Relaxed structures: TiPt

In TiPt, every Ti atom was replaced by Zr, Hf or Ta. Each began in the structure of TiPt, and the atoms and the lattice relaxed within its symmetry.

TiPt (Pmma), relaxed in optB86b-vdW (VASP):
{"group": "Pmma", "cell": {"a": 4.604, "b": 2.757, "c": 4.845}, "sites": [["Pt", "2f", 0.25, 0.5, 0.3114], ["Ti", "2e", 0.25, 0, 0.8032]]}

TiPt (Pmma), relaxed in r2SCAN+D3(BJ)-ATM+SOC (our DFT code):
{"group": "Pmma", "cell": {"a": 4.586, "b": 2.749, "c": 4.841}, "sites": [["Pt", "2f", 0.25, 0.5, 0.3127], ["Ti", "2e", 0.25, 0, 0.8027]]}

TiPt (Pmma), relaxed in HSE06 (our DFT code):
{"group": "Pmma", "cell": {"a": 4.597, "b": 2.743, "c": 4.847}, "sites": [["Pt", "2f", 0.25, 0.5, 0.3137], ["Ti", "2e", 0.25, 0, 0.8006]]}

TiPt (Pmma), relaxed in HISS (our DFT code):
{"group": "Pmma", "cell": {"a": 4.578, "b": 2.736, "c": 4.836}, "sites": [["Pt", "2f", 0.25, 0.5, 0.3146], ["Ti", "2e", 0.25, 0, 0.8004]]}

ZrPt (Pmma), unstable to distortion according to a learned potential, relaxed in r2SCAN (our DFT code):
{"group": "Pmma", "cell": {"a": 4.826, "b": 2.93, "c": 5.148}, "sites": [["Pt", "2f", 0.25, 0.5, 0.3112], ["Zr", "2e", 0.25, 0, 0.7899]]}

ZrPt (Pmma), unstable to distortion according to a learned potential, relaxed in PBEsol (our DFT code):
{"group": "Pmma", "cell": {"a": 4.796, "b": 2.899, "c": 5.104}, "sites": [["Pt", "2f", 0.25, 0.5, 0.3119], ["Zr", "2e", 0.25, 0, 0.7928]]}

ZrPt (Pmma), unstable to distortion according to a learned potential, relaxed in HSE06 (our DFT code):
{"group": "Pmma", "cell": {"a": 4.814, "b": 2.908, "c": 5.151}, "sites": [["Pt", "2f", 0.25, 0.5, 0.3145], ["Zr", "2e", 0.25, 0, 0.7913]]}

ZrPt (Pmma), unstable to distortion according to a learned potential, relaxed in HISS (our DFT code):
{"group": "Pmma", "cell": {"a": 4.803, "b": 2.916, "c": 5.131}, "sites": [["Pt", "2f", 0.25, 0.5, 0.3162], ["Zr", "2e", 0.25, 0, 0.7912]]}

HfPt (Pmma), unstable to distortion according to a learned potential, relaxed in r2SCAN (our DFT code):
{"group": "Pmma", "cell": {"a": 4.527, "b": 3.205, "c": 5.041}, "sites": [["Hf", "2e", 0.25, 0, 0.7733], ["Pt", "2f", 0.25, 0.5, 0.312]]}

HfPt (Pmma), unstable to distortion according to a learned potential, relaxed in HSE06 (our DFT code):
{"group": "Pmma", "cell": {"a": 4.517, "b": 3.223, "c": 5.062}, "sites": [["Hf", "2e", 0.25, 0, 0.7709], ["Pt", "2f", 0.25, 0.5, 0.316]]}

HfPt (Pmma), unstable to distortion according to a learned potential, relaxed in HISS (our DFT code):
{"group": "Pmma", "cell": {"a": 4.529, "b": 3.196, "c": 5.059}, "sites": [["Hf", "2e", 0.25, 0, 0.7719], ["Pt", "2f", 0.25, 0.5, 0.3176]]}

TaPt (Pmma), relaxed in optB86b-vdW (VASP):
{"group": "Pmma", "cell": {"a": 4.643, "b": 2.799, "c": 5.0}, "sites": [["Pt", "2f", 0.25, 0.5, 0.3232], ["Ta", "2e", 0.25, 0, 0.8192]]}

TaPt (Pmma), relaxed in SG4 (VASP):
{"group": "Pmma", "cell": {"a": 4.614, "b": 2.78, "c": 4.973}, "sites": [["Pt", "2f", 0.25, 0.5, 0.3242], ["Ta", "2e", 0.25, 0, 0.8191]]}

TaPt (Pmma), relaxed in r2SCAN+D3(BJ)-ATM+SOC (our DFT code):
{"group": "Pmma", "cell": {"a": 4.63, "b": 2.783, "c": 4.985}, "sites": [["Pt", "2f", 0.25, 0.5, 0.3228], ["Ta", "2e", 0.25, 0, 0.8185]]}

TaPt (Pmma), relaxed in HISS (our DFT code):
{"group": "Pmma", "cell": {"a": 4.644, "b": 2.756, "c": 4.997}, "sites": [["Pt", "2f", 0.25, 0.5, 0.3226], ["Ta", "2e", 0.25, 0, 0.8153]]}

ZrPt (Pmma), held on the lattice of TiPt, relaxed in r2SCAN (our DFT code):
{"group": "Pmma", "cell": {"a": 4.603, "b": 2.759, "c": 4.855}, "sites": [["Pt", "2f", 0.25, 0.5, 0.3162], ["Zr", "2e", 0.25, 0, 0.8054]]}

ZrPt (Pmma), held on the lattice of TiPt, relaxed in PBEsol (our DFT code):
{"group": "Pmma", "cell": {"a": 4.572, "b": 2.741, "c": 4.825}, "sites": [["Pt", "2f", 0.25, 0.5, 0.3175], ["Zr", "2e", 0.25, 0, 0.8079]]}

ZrPt (Pmma), held on the lattice of TiPt, relaxed in HSE06 (our DFT code):
{"group": "Pmma", "cell": {"a": 4.596, "b": 2.743, "c": 4.846}, "sites": [["Pt", "2f", 0.25, 0.5, 0.3183], ["Zr", "2e", 0.25, 0, 0.8066]]}

ZrPt (Pmma), held on the lattice of TiPt, relaxed in HISS (our DFT code):
{"group": "Pmma", "cell": {"a": 4.578, "b": 2.736, "c": 4.836}, "sites": [["Pt", "2f", 0.25, 0.5, 0.3198], ["Zr", "2e", 0.25, 0, 0.8073]]}
